Relaxed structures: Na2YBiTe4

Biaxial strain was applied to Na2YBiTe4 in the (100) plane. Positive strain is tensile. Indices refer to the conventional cell of the ordered crystal (P2/m). The atoms and the rest of the lattice relaxed, so that the only stress is the imposed one.

Na2YBiTe4 (P2/m), relaxed in WC (SIESTA):
{"group": "P2/m", "cell": {"a": 7.675, "b": 4.411, "c": 7.91, "beta": 108.74}, "sites": [["Bi", "1g", 0.5, 0, 0.5], ["Na", "1a", 0, 0, 0], ["Na", "1e", 0.5, 0.5, 0], ["Te", "2m", 0.2393, 0, 0.7336], ["Te", "2n", 0.2478, 0.5, 0.2618], ["Y", "1f", 0, 0.5, 0.5]]}

Na2YBiTe4 (P2/m), -2% biaxial strain in the (100) plane, relaxed in r2SCAN (our DFT code):
{"group": "P2/m", "cell": {"a": 7.791, "b": 4.366, "c": 7.831, "beta": 108.05}, "sites": [["Bi", "1g", 0.5, 0, 0.5], ["Na", "1a", 0, 0, 0], ["Na", "1f", 0, 0.5, 0.5], ["Te", "2m", 0.2639, 0, 0.7592], ["Te", "2n", 0.2603, 0.5, 0.2512], ["Y", "1e", 0.5, 0.5, 0]]}

Na2YBiTe4 (P2/m), -2% biaxial strain in the (100) plane, relaxed in PBEsol (our DFT code):
{"group": "P2/m", "cell": {"a": 7.719, "b": 4.313, "c": 7.753, "beta": 107.91}, "sites": [["Bi", "1g", 0.5, 0, 0.5], ["Na", "1a", 0, 0, 0], ["Na", "1f", 0, 0.5, 0.5], ["Te", "2m", 0.2641, 0, 0.7597], ["Te", "2n", 0.26, 0.5, 0.2508], ["Y", "1e", 0.5, 0.5, 0]]}

Na2YBiTe4 (P2/m), -2% biaxial strain in the (100) plane, relaxed in WC (SIESTA):
{"group": "P2/m", "cell": {"a": 7.751, "b": 4.323, "c": 7.771, "beta": 107.9}, "sites": [["Bi", "1g", 0.5, 0, 0.5], ["Na", "1a", 0, 0, 0], ["Na", "1f", 0, 0.5, 0.5], ["Te", "2m", 0.2634, 0, 0.7609], ["Te", "2n", 0.2584, 0.5, 0.2488], ["Y", "1e", 0.5, 0.5, 0]]}

Na2YBiTe4 (P2/m), -1% biaxial strain in the (100) plane, relaxed in r2SCAN (our DFT code):
{"group": "P2/m", "cell": {"a": 7.789, "b": 4.41, "c": 7.87, "beta": 108.45}, "sites": [["Bi", "1g", 0.5, 0, 0.5], ["Na", "1a", 0, 0, 0], ["Na", "1e", 0.5, 0.5, 0], ["Te", "2m", 0.241, 0, 0.7347], ["Te", "2n", 0.2508, 0.5, 0.2618], ["Y", "1f", 0, 0.5, 0.5]]}

Na2YBiTe4 (P2/m), -1% biaxial strain in the (100) plane, relaxed in PBEsol (our DFT code):
{"group": "P2/m", "cell": {"a": 7.706, "b": 4.357, "c": 7.797, "beta": 108.35}, "sites": [["Bi", "1g", 0.5, 0, 0.5], ["Na", "1a", 0, 0, 0], ["Na", "1e", 0.5, 0.5, 0], ["Te", "2m", 0.2405, 0, 0.7346], ["Te", "2n", 0.2503, 0.5, 0.2615], ["Y", "1f", 0, 0.5, 0.5]]}

Na2YBiTe4 (P2/m), -1% biaxial strain in the (100) plane, relaxed in WC (SIESTA):
{"group": "P2/m", "cell": {"a": 7.721, "b": 4.367, "c": 7.83, "beta": 108.28}, "sites": [["Bi", "1g", 0.5, 0, 0.5], ["Na", "1a", 0, 0, 0], ["Na", "1e", 0.5, 0.5, 0], ["Te", "2m", 0.2391, 0, 0.7352], ["Te", "2n", 0.2485, 0.5, 0.26], ["Y", "1f", 0, 0.5, 0.5]]}

Na2YBiTe4 (P2/m), +1% biaxial strain in the (100) plane, relaxed in r2SCAN (our DFT code):
{"group": "P2/m", "cell": {"a": 7.709, "b": 4.499, "c": 8.029, "beta": 109.3}, "sites": [["Bi", "1g", 0.5, 0, 0.5], ["Na", "1a", 0, 0, 0], ["Na", "1e", 0.5, 0.5, 0], ["Te", "2m", 0.2415, 0, 0.732], ["Te", "2n", 0.2497, 0.5, 0.265], ["Y", "1f", 0, 0.5, 0.5]]}

Na2YBiTe4 (P2/m), +1% biaxial strain in the (100) plane, relaxed in PBEsol (our DFT code):
{"group": "P2/m", "cell": {"a": 7.616, "b": 4.445, "c": 7.955, "beta": 109.26}, "sites": [["Bi", "1g", 0.5, 0, 0.5], ["Na", "1a", 0, 0, 0], ["Na", "1e", 0.5, 0.5, 0], ["Te", "2m", 0.2411, 0, 0.732], ["Te", "2n", 0.2491, 0.5, 0.2646], ["Y", "1f", 0, 0.5, 0.5]]}

Na2YBiTe4 (P2/m), +1% biaxial strain in the (100) plane, relaxed in WC (SIESTA):
{"group": "P2/m", "cell": {"a": 7.628, "b": 4.455, "c": 7.988, "beta": 109.23}, "sites": [["Bi", "1g", 0.5, 0, 0.5], ["Na", "1a", 0, 0, 0], ["Na", "1e", 0.5, 0.5, 0], ["Te", "2m", 0.2398, 0, 0.7325], ["Te", "2n", 0.2471, 0.5, 0.2632], ["Y", "1f", 0, 0.5, 0.5]]}

Na2YBiTe4 (P2/m), +2% biaxial strain in the (100) plane, relaxed in r2SCAN (our DFT code):
{"group": "P2/m", "cell": {"a": 7.671, "b": 4.544, "c": 8.109, "beta": 109.76}, "sites": [["Bi", "1g", 0.5, 0, 0.5], ["Na", "1a", 0, 0, 0], ["Na", "1e", 0.5, 0.5, 0], ["Te", "2m", 0.242, 0, 0.7307], ["Te", "2n", 0.249, 0.5, 0.2666], ["Y", "1f", 0, 0.5, 0.5]]}

Na2YBiTe4 (P2/m), +2% biaxial strain in the (100) plane, relaxed in PBEsol (our DFT code):
{"group": "P2/m", "cell": {"a": 7.572, "b": 4.489, "c": 8.034, "beta": 109.76}, "sites": [["Bi", "1g", 0.5, 0, 0.5], ["Na", "1a", 0, 0, 0], ["Na", "1e", 0.5, 0.5, 0], ["Te", "2m", 0.2415, 0, 0.7307], ["Te", "2n", 0.2483, 0.5, 0.2662], ["Y", "1f", 0, 0.5, 0.5]]}

Na2YBiTe4 (P2/m), +2% biaxial strain in the (100) plane, relaxed in WC (SIESTA):
{"group": "P2/m", "cell": {"a": 7.585, "b": 4.499, "c": 8.067, "beta": 109.81}, "sites": [["Bi", "1g", 0.5, 0, 0.5], ["Na", "1a", 0, 0, 0], ["Na", "1e", 0.5, 0.5, 0], ["Te", "2m", 0.2406, 0, 0.7313], ["Te", "2n", 0.246, 0.5, 0.2647], ["Y", "1f", 0, 0.5, 0.5]]}

Na2YBiTe4 (P2/m), +2% biaxial strain in the (100) plane, other dimensions held, relaxed in r2SCAN (our DFT code):
{"group": "P2/m", "cell": {"a": 7.765, "b": 4.544, "c": 8.109, "beta": 109.22}, "sites": [["Bi", "1g", 0.5, 0, 0.5], ["Na", "1a", 0, 0, 0], ["Na", "1e", 0.5, 0.5, 0], ["Te", "2m", 0.2402, 0, 0.729], ["Te", "2n", 0.251, 0.5, 0.2682], ["Y", "1f", 0, 0.5, 0.5]]}

Na2YBiTe4 (P2/m), +2% biaxial strain in the (100) plane, other dimensions held, relaxed in PBEsol (our DFT code):
{"group": "P2/m", "cell": {"a": 7.677, "b": 4.489, "c": 8.034, "beta": 109.14}, "sites": [["Bi", "1g", 0.5, 0, 0.5], ["Na", "1a", 0, 0, 0], ["Na", "1e", 0.5, 0.5, 0], ["Te", "2m", 0.2396, 0, 0.7287], ["Te", "2n", 0.2505, 0.5, 0.2682], ["Y", "1f", 0, 0.5, 0.5]]}

Na2YBiTe4 (P2/m), +2% biaxial strain in the (100) plane, other dimensions held, relaxed in WC (SIESTA):
{"group": "P2/m", "cell": {"a": 7.693, "b": 4.499, "c": 8.067, "beta": 109.1}, "sites": [["Bi", "1g", 0.5, 0, 0.5], ["Na", "1a", 0, 0, 0], ["Na", "1e", 0.5, 0.5, 0], ["Te", "2m", 0.2382, 0, 0.7291], ["Te", "2n", 0.2486, 0.5, 0.267], ["Y", "1f", 0, 0.5, 0.5]]}
